Trigonal BGa3Al3Sb7 from first principles

BGa3Al3Sb7 was modelled from InGa3Al3Sb7 (R3m; itself made from AlSb by substitution) by replacing In by B.

The geometry is from r2SCAN (VASP, 520 eV cutoff) under symmetry constraints. Values from PBEsol (VASP) and the machine-learned potential PET-OMat-S+D3(BJ) follow a separate relaxation.

Computing times, on virtual CPUs of a shared Intel Xeon server
Method | k-points | One run
r2SCAN (VASP) | 6×6×6 | 4.2 min on 8 CPUs
PBEsol (VASP) | 6×6×6 | 2.7 min on 6 CPUs
PET-OMat-S+D3(BJ) | n/a | 1 s on 1 CPU
One run is the wall time to compute the 14-atom cell from scratch, at fixed geometry with those k-points, plus any analysis of its bands, orbitals and charges, which differs between methods.

The crystal is trigonal (R3m). Its primitive cell in extended XYZ format, in Å:
14
Lattice="2.1372 3.7018 0 -2.1372 3.7018 0 0 -2.4679 24.5054" pbc="T T T"
Al 0 4.936 24.378
Al 0 0 20.767
Al 0 4.936 3.485
Ga 0 4.936 14.213
Ga 0 0 10.645
Ga 0 2.468 7.079
B 0 2.468 17.519
Sb 0 0 23.437
Sb 0 2.468 19.823
Sb 0 4.936 16.858
Sb 0 0 13.29
Sb 0 2.468 9.725
Sb 0 4.936 6.155
Sb 0 0 2.543

Al has 4 Sb at 2.64 to 2.67 Å; Ga has 4 Sb at 2.63 to 2.65 Å; B has 4 Sb at 2.30 to 2.55 Å.

At 0 K, PET-OMat-S+D3(BJ) finds no imaginary vibration in a supercell of 56 atoms.

Method | Formation energy (eV/atom) | Volume per atom (Å³) | Bulk modulus (GPa)
r2SCAN | −0.075 | 27.70 | n/a
PBEsol | 0.042 | 27.39 | n/a
PET-OMat-S+D3(BJ) | 0.070 | 27.36 | 56

It has no band gap in r2SCAN.